Relaxed structures: NiCu15

One point defect at a time was put into NiCu15: Cu vacancy (site 2 of 5); H interstitial. The perfect cell has 48 atoms. Its lattice was held, and the atoms relaxed.

A neutral Cu vacancy (site 2 of 5) in NiCu15 (P-6m2), 48-atom cell, relaxed in r2SCAN:
{"group": "P31m", "cell": {"a": 8.731, "c": 8.273}, "sites": [["Cu", "1a", 0, 0, 0.2499], ["Cu", "2b", "1/3", "2/3", 0.2503], ["Cu", "2b", "1/3", "2/3", 0.7502], ["Cu", "3c", 0, 0.3326, 0.5004], ["Cu", "3c", 0, 0.4993, 0.2488], ["Cu", "3c", 0, 0.4994, 0.7516], ["Cu", "3c", 0, 0.8347, 0.5021], ["Cu", "3c", 0, 0.8352, 0.9973], ["Cu", "6d", 0.1641, 0.3298, 0.7514], ["Cu", "6d", 0.1657, 0.3328, 0.2483], ["Cu", "6d", 0.1664, 0.6678, 0.5005], ["Cu", "6d", 0.1667, 0.6678, 0.9997], ["Ni", "3c", 0, 0.3323, 0.9996]]}

A neutral Cu vacancy (site 2 of 5) in NiCu15 (P-6m2), 48-atom cell, relaxed in PBEsol:
{"group": "P31m", "cell": {"a": 8.697, "c": 8.246}, "sites": [["Cu", "1a", 0, 0, 0.2499], ["Cu", "2b", "1/3", "2/3", 0.2502], ["Cu", "2b", "1/3", "2/3", 0.7502], ["Cu", "3c", 0, 0.3326, 0.5004], ["Cu", "3c", 0, 0.4993, 0.2488], ["Cu", "3c", 0, 0.4994, 0.7515], ["Cu", "3c", 0, 0.8347, 0.5023], ["Cu", "3c", 0, 0.8352, 0.9972], ["Cu", "6d", 0.1641, 0.3296, 0.7513], ["Cu", "6d", 0.1657, 0.3328, 0.2484], ["Cu", "6d", 0.1664, 0.6678, 0.5005], ["Cu", "6d", 0.1667, 0.6678, 0.9997], ["Ni", "3c", 0, 0.3324, 0.9996]]}

A neutral H interstitial in NiCu15 (P-6m2), 48-atom cell, relaxed in r2SCAN:
49
Lattice="0 0 8.2735 -7.5612 4.3655 0 -7.5612 -4.3655 0" pbc="T T T"
H -5.041 1.288 0.886
Cu -10.072 -1.469 2.044
Cu -7.56 -1.488 2.047
Cu -5.041 -1.492 2.047
Cu -13.871 0.696 2.038
Cu -11.333 0.696 2.038
Cu -8.83 0.7 2.04
Cu -1.252 0.7 2.04
Cu -10.083 2.878 2.047
Cu -7.571 2.897 2.044
Cu -6.328 0.681 2.07
Cu -3.753 0.681 2.07
Cu -5.041 2.909 2.067
Cu -8.824 -2.213 4.118
Cu -6.3 -2.211 4.119
Cu -12.602 -0.019 4.121
Cu -10.083 -0.025 4.119
Cu -7.567 -0.029 4.121
Cu -5.041 -0.031 4.125
Cu -2.514 -0.029 4.121
Cu -11.343 2.154 4.119
Cu -8.819 2.153 4.118
Cu -6.305 2.155 4.121
Cu -3.777 2.155 4.121
Cu -7.56 4.341 4.119
Cu -10.075 -1.472 6.19
Cu -7.558 -1.483 6.187
Cu -5.041 -1.482 6.196
Cu -13.869 0.696 6.196
Cu -11.335 0.696 6.196
Cu -8.826 0.7 6.196
Cu -6.299 0.697 6.19
Cu -3.782 0.697 6.19
Cu -1.256 0.7 6.196
Cu -10.085 2.883 6.187
Cu -7.568 2.893 6.19
Cu -5.041 2.886 6.181
Cu -11.307 -2.184 8.233
Cu -7.576 -0.034 8.25
Ni -5.041 -0.046 8.245
Cu -2.506 -0.034 8.25
Cu -6.336 2.181 8.233
Cu -8.816 -2.214 8.255
Cu -6.302 -2.209 8.254
Cu -12.602 -0.014 8.253
Ni -10.083 -0.024 8.254
Cu -11.341 2.156 8.254
Cu -8.826 2.152 8.255
Ni -7.56 4.341 8.254

A neutral H interstitial in NiCu15 (P-6m2), 48-atom cell, relaxed in PBEsol:
49
Lattice="0 0 8.246 -7.5322 4.3487 0 -7.5322 -4.3487 0" pbc="T T T"
H -5.021 1.3 0.9
Cu -10.034 -1.465 2.037
Cu -7.531 -1.482 2.04
Cu -5.021 -1.486 2.039
Cu -13.817 0.693 2.032
Cu -11.29 0.693 2.032
Cu -8.796 0.697 2.033
Cu -1.247 0.697 2.033
Cu -10.044 2.866 2.04
Cu -7.541 2.884 2.037
Cu -6.304 0.678 2.062
Cu -3.739 0.678 2.062
Cu -5.021 2.896 2.059
Cu -8.79 -2.205 4.104
Cu -6.276 -2.203 4.105
Cu -12.554 -0.02 4.107
Cu -10.045 -0.025 4.105
Cu -7.538 -0.03 4.108
Cu -5.021 -0.031 4.111
Cu -2.505 -0.03 4.108
Cu -11.299 2.146 4.105
Cu -8.785 2.144 4.104
Cu -6.28 2.147 4.107
Cu -3.762 2.147 4.107
Cu -7.53 4.323 4.105
Cu -10.036 -1.467 6.168
Cu -7.529 -1.477 6.166
Cu -5.021 -1.477 6.174
Cu -13.815 0.693 6.175
Cu -11.292 0.693 6.175
Cu -8.792 0.697 6.175
Cu -6.275 0.694 6.169
Cu -3.768 0.694 6.169
Cu -1.251 0.697 6.175
Cu -10.046 2.872 6.166
Cu -7.539 2.882 6.168
Cu -5.021 2.874 6.161
Cu -11.265 -2.177 8.206
Cu -8.783 -2.204 8.227
Cu -6.278 -2.201 8.227
Cu -12.554 -0.015 8.225
Ni -10.044 -0.024 8.227
Cu -7.545 -0.034 8.222
Ni -5.021 -0.047 8.216
Cu -2.498 -0.034 8.222
Cu -11.297 2.148 8.227
Cu -8.792 2.144 8.227
Cu -6.311 2.172 8.206
Ni -7.531 4.325 8.227
